Relaxed structures: Hg2O

Hydrostatic pressure was applied to Hg2O. The atoms and the lattice relaxed at each pressure.

Hg2O (Pn-3m), unstable to distortion according to a learned potential, relaxed in rev-vdW-DF2 (CP2K):
{"group": "Pn-3m", "origin": 2, "cell": {"a": 5.252}, "sites": [["Hg", "4c", 0, 0, 0.5], ["O", "2a", 0.25, 0.25, 0.25]]}

Hg2O (Pn-3m), at 0.5 GPa, relaxed in r2SCAN (VASP):
{"group": "Pn-3m", "origin": 2, "cell": {"a": 5.175}, "sites": [["Hg", "4c", 0, 0, 0.5], ["O", "2a", 0.25, 0.25, 0.25]]}

Hg2O (Pn-3m), at 0.5 GPa, relaxed in LDA (VASP):
{"group": "Pn-3m", "origin": 2, "cell": {"a": 5.067}, "sites": [["Hg", "4c", 0, 0, 0.5], ["O", "2a", 0.25, 0.25, 0.25]]}

Hg2O (Pn-3m), at 1 GPa, relaxed in r2SCAN (VASP):
{"group": "Pn-3m", "origin": 2, "cell": {"a": 5.16}, "sites": [["Hg", "4c", 0, 0, 0.5], ["O", "2a", 0.25, 0.25, 0.25]]}

Hg2O (Pn-3m), at 1 GPa, relaxed in LDA (VASP):
{"group": "Pn-3m", "origin": 2, "cell": {"a": 5.054}, "sites": [["Hg", "4c", 0, 0, 0.5], ["O", "2a", 0.25, 0.25, 0.25]]}

Hg2O (Pn-3m), at 1.5 GPa, relaxed in r2SCAN (VASP):
{"group": "Pn-3m", "origin": 2, "cell": {"a": 5.144}, "sites": [["Hg", "4c", 0, 0, 0.5], ["O", "2a", 0.25, 0.25, 0.25]]}

Hg2O (Pn-3m), at 1.5 GPa, relaxed in LDA (VASP):
{"group": "Pn-3m", "origin": 2, "cell": {"a": 5.042}, "sites": [["Hg", "4c", 0, 0, 0.5], ["O", "2a", 0.25, 0.25, 0.25]]}

Hg2O (Pn-3m), at 2 GPa, relaxed in r2SCAN (VASP):
{"group": "Pn-3m", "origin": 2, "cell": {"a": 5.131}, "sites": [["Hg", "4c", 0, 0, 0.5], ["O", "2a", 0.25, 0.25, 0.25]]}

Hg2O (Pn-3m), at 2 GPa, relaxed in LDA (VASP):
{"group": "Pn-3m", "origin": 2, "cell": {"a": 5.029}, "sites": [["Hg", "4c", 0, 0, 0.5], ["O", "2a", 0.25, 0.25, 0.25]]}

Hg2O (Pn-3m), at 2 GPa, relaxed in rev-vdW-DF2 (CP2K):
{"group": "Pn-3m", "origin": 2, "cell": {"a": 5.178}, "sites": [["Hg", "4c", 0, 0, 0.5], ["O", "2a", 0.25, 0.25, 0.25]]}
